Relaxed structures: YC2

In YC2, every Y atom was replaced by Sc, La, Gd or Lu. Each began in the structure of YC2, and the atoms and the lattice relaxed within its symmetry.

YC2 (C2/m), relaxed in PBEsol (our DFT code):
{"group": "C2/m", "cell": {"a": 5.101, "b": 5.028, "c": 6.109, "beta": 100.14}, "sites": [["C", "4i", 0.0941, 0.5, 0.0906], ["C", "4i", 0.2118, 0.5, 0.3113], ["Y", "4i", 0.2049, 0, 0.2993]]}

YC2 (C2/m), relaxed in SG4 (VASP):
{"group": "C2/m", "cell": {"a": 5.09, "b": 5.019, "c": 6.104, "beta": 100.18}, "sites": [["C", "4i", 0.0942, 0.5, 0.0906], ["C", "4i", 0.2116, 0.5, 0.3116], ["Y", "4i", 0.2045, 0, 0.2991]]}

YC2 (C2/m), relaxed in HSE06 (our DFT code):
{"group": "C2/m", "cell": {"a": 5.164, "b": 5.065, "c": 6.122, "beta": 99.99}, "sites": [["C", "4i", 0.0899, 0.5, 0.0898], ["C", "4i", 0.2147, 0.5, 0.3077], ["Y", "4i", 0.2076, 0, 0.3016]]}

ScC2 (C2/m), relaxed in PBEsol (our DFT code):
{"group": "C2/m", "cell": {"a": 4.759, "b": 4.675, "c": 5.916, "beta": 98.24}, "sites": [["C", "4i", 0.0947, 0.5, 0.0925], ["C", "4i", 0.2179, 0.5, 0.3159], ["Sc", "4i", 0.2124, 0, 0.3125]]}

ScC2 (C2/m), relaxed in r2SCAN (our DFT code):
{"group": "C2/m", "cell": {"a": 4.809, "b": 4.723, "c": 5.947, "beta": 98.48}, "sites": [["C", "4i", 0.0922, 0.5, 0.0919], ["C", "4i", 0.2186, 0.5, 0.3136], ["Sc", "4i", 0.2132, 0, 0.3137]]}

ScC2 (C2/m), relaxed in HSE06 (our DFT code):
{"group": "C2/m", "cell": {"a": 4.804, "b": 4.711, "c": 5.932, "beta": 98.16}, "sites": [["C", "4i", 0.0908, 0.5, 0.0916], ["C", "4i", 0.2214, 0.5, 0.3124], ["Sc", "4i", 0.2148, 0, 0.3153]]}

LaC2 (C2/m), relaxed in PBEsol (our DFT code):
{"group": "C2/m", "cell": {"a": 5.461, "b": 5.406, "c": 6.343, "beta": 103.82}, "sites": [["C", "4i", 0.0879, 0.5, 0.0938], ["C", "4i", 0.1989, 0.5, 0.3119], ["La", "4i", 0.1892, 0, 0.2854]]}

LaC2 (C2/m), relaxed in r2SCAN (our DFT code):
{"group": "C2/m", "cell": {"a": 5.551, "b": 5.47, "c": 6.377, "beta": 103.66}, "sites": [["C", "4i", 0.0864, 0.5, 0.0921], ["C", "4i", 0.2002, 0.5, 0.3081], ["La", "4i", 0.1921, 0, 0.287]]}

LaC2 (C2/m), relaxed in HSE06 (our DFT code):
{"group": "C2/m", "cell": {"a": 5.555, "b": 5.451, "c": 6.346, "beta": 103.05}, "sites": [["C", "4i", 0.0842, 0.5, 0.0919], ["C", "4i", 0.2028, 0.5, 0.3062], ["La", "4i", 0.1961, 0, 0.2897]]}

GdC2 (C2/m), spin-polarized, relaxed in r2SCAN (our DFT code):
{"group": "C2/m", "cell": {"a": 5.229, "b": 5.158, "c": 6.184, "beta": 101.33}, "sites": [["C", "4i", 0.0908, 0.5, 0.0911], ["C", "4i", 0.2081, 0.5, 0.3108], ["Gd", "4i", 0.2008, 0, 0.2972]]}

GdC2 (C2/m), spin-polarized, relaxed in HSE06 (our DFT code):
{"group": "C2/m", "cell": {"a": 5.246, "b": 5.155, "c": 6.179, "beta": 101.04}, "sites": [["C", "4i", 0.0876, 0.5, 0.0913], ["C", "4i", 0.2102, 0.5, 0.3089], ["Gd", "4i", 0.2029, 0, 0.2995]]}

LuC2 (C2/m), relaxed in PBEsol (our DFT code):
{"group": "C2/m", "cell": {"a": 4.956, "b": 4.876, "c": 5.994, "beta": 98.68}, "sites": [["C", "4i", 0.0972, 0.5, 0.089], ["C", "4i", 0.2187, 0.5, 0.3121], ["Lu", "4i", 0.2106, 0, 0.3046]]}

LuC2 (C2/m), relaxed in SG4 (VASP):
{"group": "C2/m", "cell": {"a": 4.962, "b": 4.881, "c": 5.997, "beta": 98.77}, "sites": [["C", "4i", 0.0974, 0.5, 0.0888], ["C", "4i", 0.2185, 0.5, 0.3118], ["Lu", "4i", 0.21, 0, 0.304]]}

LuC2 (C2/m), relaxed in r2SCAN (our DFT code):
{"group": "C2/m", "cell": {"a": 5.012, "b": 4.925, "c": 6.017, "beta": 98.83}, "sites": [["C", "4i", 0.095, 0.5, 0.0883], ["C", "4i", 0.2198, 0.5, 0.31], ["Lu", "4i", 0.2112, 0, 0.3053]]}

LuC2 (C2/m), relaxed in HSE06 (our DFT code):
{"group": "C2/m", "cell": {"a": 5.047, "b": 4.944, "c": 6.034, "beta": 98.84}, "sites": [["C", "4i", 0.0914, 0.5, 0.0887], ["C", "4i", 0.2215, 0.5, 0.3078], ["Lu", "4i", 0.2117, 0, 0.3068]]}

LaC2 (C2/m), held on the lattice of YC2, relaxed in PBEsol (our DFT code):
{"group": "C2/m", "cell": {"a": 5.101, "b": 5.028, "c": 6.109, "beta": 100.14}, "sites": [["C", "4i", 0.0962, 0.5, 0.0917], ["C", "4i", 0.1833, 0.5, 0.3159], ["La", "4i", 0.1719, 0, 0.2738]]}

LaC2 (C2/m), held on the lattice of YC2, relaxed in r2SCAN (our DFT code):
{"group": "C2/m", "cell": {"a": 5.167, "b": 5.081, "c": 6.133, "beta": 100.14}, "sites": [["C", "4i", 0.0953, 0.5, 0.0898], ["C", "4i", 0.1869, 0.5, 0.312], ["La", "4i", 0.1756, 0, 0.2752]]}

LaC2 (C2/m), held on the lattice of YC2, relaxed in HSE06 (our DFT code):
{"group": "C2/m", "cell": {"a": 5.164, "b": 5.065, "c": 6.121, "beta": 99.98}, "sites": [["C", "4i", 0.0932, 0.5, 0.09], ["C", "4i", 0.1905, 0.5, 0.3109], ["La", "4i", 0.1793, 0, 0.2777]]}
